Orthorhombic Fe5CoMn6 from first principles

This crystal was built from Fe5CoPt6 (Immm) by replacing Pt by Mn.

Method
r2SCAN: meta-GGA DFT (our DFT code), gave the structure
PET-OMat-S: machine-learned potential, relaxed for itself

Computing times, on virtual CPUs of a shared AMD EPYC server
Method | k-points | One run
r2SCAN (our DFT code) | 9×9×9 | 4.1 min on 8 CPUs
r2SCAN (VASP) | 9×9×9 | not given
PET-OMat-S | n/a | under 1 s on 1 CPU
One run is the wall time to compute the 12-atom cell from scratch, at fixed geometry with those k-points, plus any analysis of its bands, orbitals and charges, which differs between methods.

r2SCAN tends to overstate a metal's moments. The formation energy's elemental references include antiferromagnetic fcc Mn. The density of states is a broadened average over interpolated bands, and can be 20% or more from the value at the Fermi level itself. The spins were started parallel, and another order may lie lower.

Properties
Property | r2SCAN | PET-OMat-S
Formation energy (eV/atom) | 0.139 | −0.002
Spin moment per atom (μB) | 3.20 | n/a
Volume per atom (Å³) | 13.43 | 11.03
Bulk modulus (GPa) | n/a | 144
Density of states within 0.4 eV of E_F (states/eV per atom) | 0.72 | n/a

It has no band gap in r2SCAN, and the states at the Fermi level are mainly Fe d and Mn d.

Stability
At 0 K, PET-OMat-S finds no imaginary vibration in a supercell of 24 atoms. In r2SCAN it is unstable against its elements.

Structure
The crystal is orthorhombic (Immm). Its primitive cell in POSCAR format:
Fe5CoMn6
1.0
3.8206 0 0
-1.9103 3.6679 5.7501
1.9103 -3.6679 5.7501
Fe Co Mn
5 1 6
Direct
0 0 0
0 0.3231 0.3231
0 0.6769 0.6769
0.5 0.1639 0.1639
0.5 0.8361 0.8361
0.5 0.5 0.5
0.2403 0.7403 0.2597
0.7597 0.2597 0.7403
0.2546 0.4204 0.9112
0.7454 0.5796 0.0888
0.7454 0.9112 0.4204
0.2546 0.0888 0.5796